Sc2Co3Al9 (Cmcm)

The starting structure is Materials Project mp-1209089.

Method
VASP relaxed the atoms and the lattice in PBE, with PBE PAW potentials (Al, Sc_sv, Co), a 520 eV cutoff, Gaussian smearing of 0.1 eV and 4×4×3 k-points along the computed cell's own vectors. The spins are collinear and spin–orbit coupling is left out, so no moment has an orbital part. An atom's moment is the part within a sphere round it, so the atoms' moments needn't add up to the cell's.

Computing times, on virtual CPUs of a shared server
Method | k-points | Work | Runs | Total CPU time
PBE (VASP) | 4×4×3 | 1 cell of 28 atoms, relaxed | 4 | 2.9 h
A total includes any relaxation, mostly from another method's geometry, and further runs for band edges, spin states, other properties or references, whose cells and meshes can differ.

The PBE formation energy is against the pure elements, each relaxed by the same method, and has no fitted corrections. In a test on known compounds, such values lay typically 0.05 eV per atom from measured enthalpies, and over 0.18 in one case of ten. It doesn't show whether the crystal is stable against other compounds.

Structure
The crystal is orthorhombic (Cmcm). Its 28-atom cell in fractional coordinates:
a, b, c = 7.273, 7.273, 9.091 Å; α, β, γ = 90°, 90°, 60.51°
Al 0.665 0.9949 0.0736
Al 0.335 0.0051 0.9264
Al 0.335 0.0051 0.5736
Al 0.0051 0.335 0.4264
Al 0.665 0.9949 0.4264
Al 0.9949 0.665 0.5736
Al 0.9949 0.665 0.9264
Al 0.0051 0.335 0.0736
Al 0.4389 0.3396 0.25
Al 0.5611 0.6604 0.75
Al 0.6604 0.5611 0.25
Al 0.3396 0.4389 0.75
Al 0.6705 0.3295 0.5482
Al 0.3295 0.6705 0.4518
Al 0.3295 0.6705 0.0482
Al 0.6705 0.3295 0.9518
Al 0.8829 0.1171 0.25
Al 0.1171 0.8829 0.75
Sc 0.3276 0.9943 0.25
Sc 0.6724 0.0057 0.75
Sc 0.0057 0.6724 0.25
Sc 0.9943 0.3276 0.75
Co 0.6714 0.6714 0
Co 0.3286 0.3286 0
Co 0.3286 0.3286 0.5
Co 0.6714 0.6714 0.5
Co 0 0 0
Co 0 0 0.5

Spin moments in μB, in the same order of atoms:
PBE: 0.00 0.00 0.00 0.00 0.00 0.00 0.00 0.00 0.00 0.00 0.00 0.00 0.00 0.00 0.00 0.00 0.00 0.00 0.00 0.00 0.00 0.00 0.00 0.00 0.00 0.00 0.00 0.00

Results
Property | Method and value
Net spin moment of the 28-atom cell | PBE gives 0.00 μB
Formation energy | PBE gives −0.562 eV/atom
Volume | PBE gives 14.95 Å³ per atom

In PBE the state given has no atom with a moment of 0.1 μB or more, and no gap or one of under 0.1 eV. Its spins started with sizes of 2.5 μB on Co. The crystal was first relaxed from a start with parallel spins, and two other patterns of signs were then tried at that geometry. Both ended with much the same moments as the first. An order that wasn't tried may lie lower. The relaxation kept the symmetry of the atoms and their starting spins. Any distortions of under 0.02 Å were then averaged out.